Relaxed structures: ZrRuP

Films of ZrRuP with (010) faces were cut to different thicknesses. Each has the bulk's composition, and bare surfaces. Indices refer to the conventional cell of the ordered crystal (Pnma). The in-plane lattice was held at the bulk's, and all atoms relaxed.

The (010) surface of ZrRuP (Pnma), 3.9 Å film, relaxed in PBEsol (GPAW):
12
Lattice="7.2832 0 0 0 6.3946 0 0 0 14.9262" pbc="T T F"
P 2.694 1.334 6.27
P 0.947 4.532 6.27
Zr 4.926 3.048 6.68
Zr 5.998 6.245 6.68
Ru 0.481 2.113 6.81
Ru 3.161 5.31 6.81
Ru 4.123 1.085 8.116
Ru 6.802 4.282 8.116
Zr 1.285 0.149 8.246
Zr 2.357 3.347 8.246
P 6.336 1.863 8.656
P 4.589 5.06 8.656

The (010) surface of ZrRuP (Pnma), 5.8 Å film, relaxed in PBEsol (GPAW):
18
Lattice="7.2832 0 0 0 6.3946 0 0 0 16.8523" pbc="T T F"
P 2.736 1.438 6.47
P 0.906 4.635 6.47
Ru 0.395 2.26 6.572
Zr 4.874 3.013 6.631
Ru 3.246 5.457 6.572
Zr 6.051 6.21 6.631
Zr 1.422 0.155 8.426
Ru 4.192 0.993 8.426
P 6.497 1.753 8.426
Zr 2.219 3.352 8.426
Ru 6.733 4.191 8.426
P 4.427 4.95 8.426
Zr 4.874 3.013 10.222
Zr 6.051 6.21 10.222
Ru 0.395 2.26 10.28
Ru 3.246 5.457 10.28
P 2.736 1.438 10.382
P 0.906 4.635 10.382

The (010) surface of ZrRuP (Pnma), 7.7 Å film, relaxed in PBEsol (GPAW):
24
Lattice="7.2832 0 0 0 6.3946 0 0 0 18.7785" pbc="T T F"
P 2.682 1.422 6.464
P 0.96 4.619 6.464
Ru 0.397 2.278 6.567
Zr 4.871 2.984 6.643
Ru 3.245 5.476 6.567
Zr 6.054 6.181 6.643
Zr 1.373 0.123 8.442
Ru 4.151 0.965 8.396
P 6.479 1.737 8.445
Zr 2.269 3.321 8.442
Ru 6.774 4.162 8.396
P 4.445 4.934 8.445
P 2.838 1.46 10.334
Zr 5.015 3.074 10.336
P 0.804 4.657 10.334
Zr 5.91 6.271 10.336
Ru 0.509 2.233 10.382
Ru 3.133 5.43 10.382
Zr 1.229 0.213 12.136
Zr 2.413 3.411 12.136
Ru 4.039 0.919 12.211
Ru 6.886 4.116 12.211
P 6.324 1.775 12.315
P 4.601 4.973 12.315
